Relaxed structures: C2HgN2

In C2HgN2, every Hg atom was replaced by Zn or Cd. Each began in the structure of C2HgN2, and the atoms and the lattice relaxed within its symmetry.

C2HgN2 (I-42d), relaxed in rVV10 (our DFT code):
{"group": "I-42d", "cell": {"a": 9.657, "c": 8.725}, "sites": [["C", "16e", 0.0417, 0.1912, 0.8303], ["Hg", "8d", 0.1997, 0.75, 0.125], ["N", "16e", 0.0779, 0.6915, 0.4369]]}

C2HgN2 (I-42d), relaxed in r2SCAN+D3(BJ) (our DFT code):
{"group": "I-42d", "cell": {"a": 9.567, "c": 8.724}, "sites": [["C", "16e", 0.0419, 0.1926, 0.8315], ["Hg", "8d", 0.2012, 0.75, 0.125], ["N", "16e", 0.0778, 0.6927, 0.4361]]}

C2ZnN2 (I-42d), relaxed in HSE06+D3 (VASP):
{"group": "I-42d", "cell": {"a": 8.983, "c": 10.404}, "sites": [["C", "16e", 0.0592, 0.2119, 0.8127], ["N", "16e", 0.055, 0.6977, 0.4869], ["Zn", "8d", 0.2048, 0.75, 0.625]]}

C2ZnN2 (I-42d), relaxed in rVV10 (our DFT code) (doubtful: it relaxed to a cell whose proportions differ from the given one's by over 8%):
{"group": "I-42d", "cell": {"a": 8.974, "c": 9.518}, "sites": [["C", "16e", 0.0519, 0.2026, 0.8191], ["N", "16e", 0.0692, 0.6976, 0.4743], ["Zn", "8d", 0.224, 0.75, 0.625]]}

C2ZnN2 (I-42d), relaxed in r2SCAN+D3(BJ) (our DFT code):
{"group": "I-42d", "cell": {"a": 8.916, "c": 10.261}, "sites": [["C", "16e", 0.0595, 0.2112, 0.8126], ["N", "16e", 0.056, 0.6974, 0.4868], ["Zn", "8d", 0.206, 0.75, 0.625]]}

C2CdN2 (P42/mnm), relaxed in HSE06+D3 (VASP):
{"group": "P4_2/mnm", "cell": {"a": 7.118, "c": 3.803}, "sites": [["C", "4g", 0.2177, 0.2177, 0.5], ["Cd", "2b", 0, 0, 0.5], ["N", "4g", 0.167, 0.833, 0]]}

C2CdN2 (P42/mnm), relaxed in rVV10 (our DFT code):
{"group": "P4_2/mnm", "cell": {"a": 7.164, "c": 3.783}, "sites": [["C", "4g", 0.2165, 0.2165, 0.5], ["Cd", "2b", 0, 0, 0.5], ["N", "4g", 0.1682, 0.8318, 0]]}

C2CdN2 (P42/mnm), relaxed in r2SCAN+D3(BJ) (our DFT code):
{"group": "P4_2/mnm", "cell": {"a": 7.103, "c": 3.726}, "sites": [["C", "4g", 0.2184, 0.2184, 0.5], ["Cd", "2b", 0, 0, 0.5], ["N", "4g", 0.1661, 0.8339, 0]]}

C2ZnN2 (I-42d), held on the lattice of C2HgN2, relaxed in HSE06+D3 (VASP):
{"group": "I-42d", "cell": {"a": 9.649, "c": 8.981}, "sites": [["C", "16e", 0.0645, 0.2329, 0.8306], ["N", "16e", 0.0475, 0.7174, 0.4619], ["Zn", "8d", 0.1897, 0.75, 0.625]]}

C2ZnN2 (I-42d), held on the lattice of C2HgN2, relaxed in rVV10 (our DFT code):
{"group": "I-42d", "cell": {"a": 9.657, "c": 8.725}, "sites": [["C", "16e", 0.0627, 0.2305, 0.8332], ["N", "16e", 0.0517, 0.718, 0.4564], ["Zn", "8d", 0.197, 0.75, 0.625]]}

C2ZnN2 (I-42d), held on the lattice of C2HgN2, relaxed in r2SCAN+D3(BJ) (our DFT code):
{"group": "I-42d", "cell": {"a": 9.595, "c": 8.712}, "sites": [["C", "16e", 0.0642, 0.2328, 0.8325], ["N", "16e", 0.0495, 0.7187, 0.4582], ["Zn", "8d", 0.1916, 0.75, 0.625]]}
